Relaxed structures: Ge2Si3

Films of Ge2Si3 were cut with (001), (100) or (110) faces. Hydrogen caps every broken bond. Indices refer to the conventional cell of the ordered crystal (C2/c). On the cubic axes of the simpler crystal in which Si and Ge aren't told apart, (001) is of the type {210}, (100) is of the type {310} and (110) is of the type {531}. The in-plane lattice was held at the bulk's, and all atoms relaxed.

The (100) surface of Ge2Si3 (C2/c), 8.7 Å film, hydrogen-capped, relaxed in HSE06 (VASP):
32
Lattice="5.5205 0 0 0 8.7316 0 0 0 23.1713" pbc="T T F"
H 4.398 2.134 6.707
H 1.123 6.5 6.707
H 0.538 0.321 6.826
H 4.983 4.687 6.826
H 2.875 3.462 7.464
H 2.645 7.828 7.464
Ge 5.06 1.138 7.656
Ge 0.46 5.504 7.656
Si 2.031 3.967 8.581
Si 3.489 8.332 8.581
Si 0.761 2.188 9.413
Si 4.76 6.554 9.413
Si 2.1 0.463 10.269
Si 3.421 4.829 10.269
Ge 4.836 3.078 11.109
Ge 0.685 7.444 11.109
Ge 3.445 1.3 12.062
Ge 2.075 5.666 12.062
Si 0.66 3.915 12.903
Si 4.86 8.281 12.903
Si 1.999 2.19 13.758
Si 3.521 6.556 13.758
Si 0.729 0.412 14.591
Si 4.792 4.777 14.591
Ge 3.221 3.24 15.516
Ge 2.3 7.606 15.516
H 5.406 0.916 15.707
H 0.115 5.282 15.707
H 2.223 4.057 16.346
H 3.298 8.423 16.346
H 3.883 2.244 16.465
H 1.637 6.609 16.465

The (100) surface of Ge2Si3 (C2/c), 8.7 Å film, hydrogen-capped, relaxed in PBEsol (VASP):
32
Lattice="5.5195 0 0 0 8.7257 0 0 0 23.1713" pbc="T T F"
H 4.387 2.152 6.721
H 1.133 6.515 6.721
H 0.543 0.316 6.835
H 4.977 4.679 6.835
H 2.902 3.451 7.455
H 2.617 7.813 7.455
Ge 5.053 1.139 7.667
Ge 0.466 5.502 7.667
Si 2.039 3.962 8.58
Si 3.48 8.325 8.58
Si 0.759 2.188 9.417
Si 4.761 6.551 9.417
Si 2.099 0.463 10.273
Si 3.421 4.826 10.273
Ge 4.833 3.077 11.11
Ge 0.686 7.439 11.11
Ge 3.446 1.299 12.061
Ge 2.074 5.661 12.061
Si 0.661 3.912 12.899
Si 4.858 8.275 12.899
Si 2.001 2.187 13.754
Si 3.518 6.55 13.754
Si 0.721 0.413 14.592
Si 4.799 4.776 14.592
Ge 3.226 3.237 15.504
Ge 2.294 7.599 15.504
H 5.377 0.925 15.716
H 0.142 5.287 15.716
H 2.217 4.059 16.337
H 3.302 8.422 16.337
H 3.892 2.223 16.451
H 1.627 6.586 16.451

The (100) surface of Ge2Si3 (C2/c), 8.7 Å film, hydrogen-capped, relaxed in r2SCAN (VASP):
32
Lattice="5.5244 0 0 0 8.7321 0 0 0 23.1713" pbc="T T F"
H 4.409 2.126 6.701
H 1.116 6.492 6.701
H 0.543 0.32 6.844
H 4.981 4.686 6.844
H 2.872 3.461 7.461
H 2.652 7.827 7.461
Ge 5.063 1.138 7.665
Ge 0.462 5.504 7.665
Si 2.034 3.966 8.58
Si 3.49 8.332 8.58
Si 0.759 2.191 9.417
Si 4.766 6.557 9.417
Si 2.1 0.464 10.268
Si 3.424 4.83 10.268
Ge 4.838 3.08 11.112
Ge 0.687 7.446 11.112
Ge 3.449 1.299 12.059
Ge 2.076 5.665 12.059
Si 0.662 3.914 12.903
Si 4.862 8.28 12.903
Si 2.003 2.188 13.754
Si 3.521 6.554 13.754
Si 0.728 0.412 14.591
Si 4.796 4.778 14.591
Ge 3.224 3.24 15.506
Ge 2.3 7.606 15.506
H 5.415 0.918 15.711
H 0.11 5.284 15.711
H 2.219 4.058 16.328
H 3.306 8.424 16.328
H 3.878 2.253 16.47
H 1.647 6.619 16.47

The (110) surface of Ge2Si3 (C2/c), 9.4 Å film, hydrogen-capped, relaxed in HSE06 (VASP):
30
Lattice="6.7617 0.0011 0 -1.1297 6.6713 0 0 0 23.7808" pbc="T T F"
H 5.684 3.09 6.543
H 3.474 6.018 6.71
H 0.183 0.108 6.763
H 2.231 1.383 7.42
H 1.728 5.022 7.531
Ge 4.754 5.994 7.544
Si 5.643 3.799 7.855
Si 1.075 4.175 8.568
Ge 2.262 2.119 8.769
Si 4.525 2.471 9.423
Si 5.618 0.403 9.664
Ge 1.109 0.746 10.431
Si 1.135 5.324 10.612
Si 3.361 5.743 11.238
Ge 4.482 3.636 11.511
Ge 0.025 3.996 12.27
Si 1.147 1.889 12.542
Si 3.372 2.308 13.169
Ge 4.528 0.215 13.349
Si 0.019 0.558 14.117
Si -0.018 5.161 14.358
Ge 2.245 5.513 15.012
Si 3.433 3.457 15.213
Si 5.626 3.834 15.925
Ge -0.246 1.638 16.237
H 2.78 2.61 16.25
H 2.276 6.249 16.361
H 5.454 0.853 17.018
H 1.034 1.614 17.071
H 5.585 4.544 17.238

The (110) surface of Ge2Si3 (C2/c), 9.4 Å film, hydrogen-capped, relaxed in PBEsol (VASP):
30
Lattice="6.7579 0.0009 0 -1.1292 6.6665 0 0 0 23.7808" pbc="T T F"
H 5.669 3.082 6.532
H 3.443 6.012 6.734
H 0.176 0.123 6.771
H 2.222 1.362 7.415
H 1.748 5.032 7.521
Ge 4.743 5.991 7.559
Si 5.637 3.8 7.858
Si 1.078 4.173 8.563
Ge 2.26 2.115 8.768
Si 4.519 2.469 9.428
Si 5.615 0.403 9.672
Ge 1.11 0.746 10.429
Si 1.134 5.32 10.61
Si 3.356 5.738 11.245
Ge 4.48 3.634 11.514
Ge 0.025 3.993 12.267
Si 1.149 1.888 12.536
Si 3.371 2.307 13.171
Ge 4.524 0.214 13.352
Si 0.019 0.557 14.109
Si -0.015 5.157 14.353
Ge 2.245 5.512 15.013
Si 3.427 3.453 15.218
Si 5.626 3.828 15.923
Ge -0.238 1.636 16.222
H 2.757 2.595 16.26
H 2.282 6.265 16.366
H 5.458 0.837 17.01
H 1.061 1.615 17.047
H 5.593 4.545 17.248

The (110) surface of Ge2Si3 (C2/c), 9.4 Å film, hydrogen-capped, relaxed in r2SCAN (VASP):
30
Lattice="6.7635 0.0005 0 -1.1306 6.6718 0 0 0 23.7808" pbc="T T F"
H 5.671 3.089 6.543
H 3.484 6.036 6.705
H 0.191 0.107 6.78
H 2.238 1.382 7.422
H 1.722 5.021 7.525
Ge 4.754 5.995 7.553
Si 5.638 3.798 7.856
Si 1.071 4.175 8.563
Ge 2.261 2.121 8.77
Si 4.522 2.471 9.426
Si 5.618 0.403 9.667
Ge 1.109 0.747 10.429
Si 1.135 5.325 10.608
Si 3.359 5.742 11.242
Ge 4.483 3.635 11.514
Ge 0.025 3.997 12.267
Si 1.149 1.891 12.538
Si 3.373 2.307 13.173
Ge 4.53 0.214 13.352
Si 0.021 0.557 14.113
Si -0.014 5.162 14.354
Ge 2.247 5.511 15.011
Si 3.437 3.457 15.218
Si 5.634 3.835 15.925
Ge -0.246 1.638 16.228
H 2.786 2.611 16.256
H 2.27 6.251 16.359
H 5.448 0.854 17.001
H 1.024 1.596 17.076
H 5.601 4.544 17.238
